Relaxed structures: Sc2BiTe

In Sc2BiTe, a fraction x of the Sc atoms was replaced by Lu. Every composition used one cell of 12 atoms with 6 of these sites, and the atoms and the lattice relaxed.

Sc2BiTe (C2/m), relaxed in optPBE-vdW (VASP):
{"group": "C2/m", "cell": {"a": 7.329, "b": 4.231, "c": 7.327, "beta": 109.46}, "sites": [["Bi", "2a", 0, 0, 0], ["Sc", "4i", 0.2494, 0.5, 0.2482], ["Te", "2d", 0, 0.5, 0.5]]}

Sc2BiTe (C2/m), relaxed in r2SCAN+D3(BJ)-ATM (our DFT code):
{"group": "C2/m", "cell": {"a": 7.251, "b": 4.186, "c": 7.249, "beta": 109.46}, "sites": [["Bi", "2a", 0, 0, 0], ["Sc", "4i", 0.2493, 0.5, 0.248], ["Te", "2d", 0, 0.5, 0.5]]}

Sc2BiTe (C2/m), relaxed in rev-vdW-DF2 (CP2K):
{"group": "C2/m", "cell": {"a": 7.299, "b": 4.213, "c": 7.291, "beta": 109.48}, "sites": [["Bi", "2a", 0, 0, 0], ["Sc", "4i", 0.2498, 0.5, 0.2495], ["Te", "2d", 0, 0.5, 0.5]]}

Lu2Sc4Bi3Te3 (C2/m), relaxed in PBEsol (our DFT code):
{"group": "C2/m", "cell": {"a": 7.28, "b": 12.596, "c": 7.264, "beta": 109.61}, "sites": [["Bi", "2a", 0, 0, 0], ["Bi", "4g", 0, 0.327, 0], ["Lu", "4i", 0.2477, 0.5, 0.249], ["Sc", "8j", 0.2483, 0.3364, 0.7488], ["Te", "2d", 0, 0.5, 0.5], ["Te", "4h", 0, 0.1705, 0.5]]}

Lu2Sc4Bi3Te3 (C2/m), relaxed in HSE06 (our DFT code):
{"group": "C2/m", "cell": {"a": 7.361, "b": 12.733, "c": 7.333, "beta": 109.68}, "sites": [["Bi", "2a", 0, 0, 0], ["Bi", "4g", 0, 0.3265, 0], ["Lu", "4i", 0.2466, 0.5, 0.2468], ["Sc", "8j", 0.2489, 0.3369, 0.7526], ["Te", "2d", 0, 0.5, 0.5], ["Te", "4h", 0, 0.1714, 0.5]]}

LuScBiTe (P1), relaxed in PBEsol (our DFT code):
12
Lattice="0.0025 7.3132 0.0031 6.3362 3.6588 0.0035 -2.1142 -1.2225 -6.8712" pbc="T T T"
Lu 0.006 0.017 -5.155
Lu 4.199 7.334 -5.153
Sc 2.129 3.609 -5.131
Te 2.087 1.231 -3.405
Te 0.049 4.848 -3.438
Te 4.2 4.888 -3.4
Sc 0.015 2.455 -1.723
Sc 2.081 6.126 -1.726
Lu 4.245 9.707 -1.701
Bi 0.001 0.048 -0.025
Bi 2.118 3.707 -0.026
Bi 4.219 7.217 -0.002

LuScBiTe (P1), relaxed in optPBE-vdW (VASP):
12
Lattice="0.0022 7.4534 0.003 6.4586 3.7286 0.0036 -2.1552 -1.2457 -7.0051" pbc="T T T"
Lu 0.008 0.016 -5.275
Sc 2.164 3.68 -5.257
Lu 4.281 7.473 -5.272
Te 2.129 1.255 -3.473
Te 0.046 4.943 -3.502
Te 4.282 4.98 -3.471
Sc 0.018 2.5 -1.733
Sc 2.123 6.244 -1.736
Lu 4.324 9.896 -1.716
Bi 0.001 0.046 -0.023
Bi 2.157 3.775 -0.025
Bi 4.303 7.361 -0.004

LuScBiTe (P1), relaxed in r2SCAN+D3(BJ)-ATM (our DFT code):
12
Lattice="0.0028 7.3687 0.0039 6.3834 3.6868 0.0032 -2.1291 -1.2326 -6.9268" pbc="T T T"
Lu 0.008 0.011 -5.213
Sc 2.136 3.642 -5.204
Lu 4.236 7.388 -5.21
Te 0.044 4.888 -3.46
Te 2.106 1.239 -3.438
Te 4.234 4.923 -3.435
Sc 0.017 2.468 -1.712
Sc 2.103 6.171 -1.713
Lu 4.271 9.789 -1.702
Bi 0 0.041 -0.022
Bi 2.131 3.727 -0.023
Bi 4.255 7.288 -0.003

LuScBiTe (P1), relaxed in HSE06 (our DFT code):
12
Lattice="0.0027 7.3959 0.0036 6.4098 3.7003 0.0044 -2.1394 -1.2368 -6.943" pbc="T T T"
Lu 0.007 0.015 -5.227
Sc 2.146 3.643 -5.217
Lu 4.248 7.422 -5.22
Te 0.064 4.897 -3.467
Te 2.104 1.248 -3.439
Te 4.24 4.945 -3.435
Sc 0.019 2.482 -1.715
Sc 2.106 6.204 -1.715
Lu 4.292 9.812 -1.706
Bi -0.001 0.05 -0.028
Bi 2.141 3.75 -0.03
Bi 4.273 7.296 -0.002

Lu5ScBi3Te3 (Cm), relaxed in PBEsol (our DFT code):
{"group": "Cm", "cell": {"a": 7.388, "b": 12.793, "c": 7.349, "beta": 109.58}, "sites": [["Bi", "2a", 0.3405, 0, 0.9992], ["Bi", "4b", 0.3283, 0.3365, 0.9963], ["Lu", "2a", 0.0861, 0, 0.2503], ["Lu", "4b", 0.0823, 0.3297, 0.251], ["Lu", "4b", 0.0834, 0.1657, 0.7511], ["Sc", "2a", 0.0826, 0.5, 0.746], ["Te", "2a", 0.3295, 0.5, 0.4991], ["Te", "4b", 0.3367, 0.165, 0.5045]]}

Lu5ScBi3Te3 (Cm), relaxed in HSE06 (our DFT code):
{"group": "Cm", "cell": {"a": 7.483, "b": 12.958, "c": 7.435, "beta": 109.59}, "sites": [["Bi", "2a", 0.3267, 0, 0.0007], ["Bi", "4b", 0.3383, 0.3366, 0.0043], ["Lu", "2a", 0.082, 0.5, 0.7521], ["Lu", "4b", 0.0821, 0.3341, 0.2471], ["Lu", "4b", 0.085, 0.1705, 0.7522], ["Sc", "2a", 0.0836, 0, 0.2491], ["Te", "2a", 0.3383, 0.5, 0.4998], ["Te", "4b", 0.3292, 0.1645, 0.4956]]}

Lu2BiTe (C2/m), relaxed in r2SCAN (our DFT code):
{"group": "C2/m", "cell": {"a": 7.508, "b": 4.333, "c": 7.458, "beta": 109.57}, "sites": [["Bi", "2a", 0, 0, 0], ["Lu", "4i", 0.2492, 0.5, 0.2479], ["Te", "2d", 0, 0.5, 0.5]]}

Lu2BiTe (C2/m), relaxed in PBEsol (our DFT code):
{"group": "C2/m", "cell": {"a": 7.425, "b": 4.286, "c": 7.372, "beta": 109.6}, "sites": [["Bi", "2a", 0, 0, 0], ["Lu", "4i", 0.2497, 0, 0.749], ["Te", "2d", 0, 0.5, 0.5]]}

Lu2BiTe (C2/m), relaxed in optPBE-vdW (VASP):
{"group": "C2/m", "cell": {"a": 7.571, "b": 4.367, "c": 7.512, "beta": 109.59}, "sites": [["Bi", "2a", 0, 0, 0], ["Lu", "4i", 0.2493, 0.5, 0.2482], ["Te", "2d", 0, 0.5, 0.5]]}

Lu2BiTe (C2/m), relaxed in r2SCAN+D3(BJ)-ATM (our DFT code):
{"group": "C2/m", "cell": {"a": 7.474, "b": 4.314, "c": 7.424, "beta": 109.57}, "sites": [["Bi", "2a", 0, 0, 0], ["Lu", "4i", 0.2494, 0.5, 0.2483], ["Te", "2d", 0, 0.5, 0.5]]}

Lu2BiTe (C2/m), relaxed in HSE06 (our DFT code):
{"group": "C2/m", "cell": {"a": 7.525, "b": 4.343, "c": 7.466, "beta": 109.59}, "sites": [["Bi", "2a", 0, 0, 0], ["Lu", "4i", 0.2493, 0.5, 0.2482], ["Te", "2d", 0, 0.5, 0.5]]}
